Crystal record: Ca3GeO5 (P-43m)

This crystal was modelled from Sr3GeO5 (P-43m) by replacing Sr by Ca.

How was it computed?
We optimised the atoms and lattice with plane-wave HSE06 in VASP, keeping the symmetry. For comparison we relaxed it with r2SCAN (VASP) and the machine-learned potential MACE-MPA-0.

Computing times, on virtual CPUs of a shared Intel Xeon server
Method | k-points | One run
HSE06 (VASP) | 3×3×3 | not given
r2SCAN (VASP) | 5×5×5 | not given
rSCAN (GPAW) | 5×5×5 | 3.9 min on 2 CPUs
RS-DDH (VASP) | 3×3×3 | not given
MACE-MPA-0 | n/a | under 1 s on 1 CPU
One run is the wall time to compute the 9-atom cell from scratch, at fixed geometry with those k-points, plus any analysis of its bands, orbitals and charges, which differs between methods. One run of RS-DDH (VASP) leaves out the run for its permittivity. Semilocal runs correct the energies, forces and stresses of HSE06 (VASP) for a coarse k-mesh, and a single run's time leaves them out.

The HSE06 k-mesh is coarse, which can put its gap about 0.05 eV off.

What does the calculation predict?
Property | Method and value
Band gap (eV) | HSE06 gives 4.06, r2SCAN gives 3.06
Formation energy (eV/atom) | HSE06 gives −2.641, r2SCAN gives −2.794, MACE-MPA-0 gives −2.701
Volume per atom (Å³) | HSE06 gives 14.44, r2SCAN gives 14.45, MACE-MPA-0 gives 14.82
Bulk modulus (GPa) | MACE-MPA-0 gives 96
Harmonic-mean electron mass (m_e) | HSE06 gives 0.419, r2SCAN gives 0.429
Harmonic-mean hole mass (m_e) | HSE06 gives 2.09, r2SCAN gives 2.15

In HSE06 the gap is indirect; the conduction edge is mainly O s and Ca s. AK13 in the program VASP disagrees on the harmonic-mean electron mass, giving 0.762 m_e.

What is known of its stability?
At 0 K, PBEsol in the program VASP finds no imaginary vibration at the zone centre.

Where are the atoms?
The crystal is cubic (P-43m). Its primitive cell in POSCAR format:
Ca3GeO5
1.0
5.0653 0 0
0 5.0653 0
0 0 5.0653
O Ge Ca
5 1 3
Direct
0.5 0.5 0.5
0.1983 0.1983 0.1983
0.1983 0.8017 0.8017
0.8017 0.8017 0.1983
0.8017 0.1983 0.8017
0 0 0
0 0.5 0.5
0.5 0 0.5
0.5 0.5 0

Ca has 6 O at 2.38 to 2.53 Å; Ge has 4 O at 1.74 Å.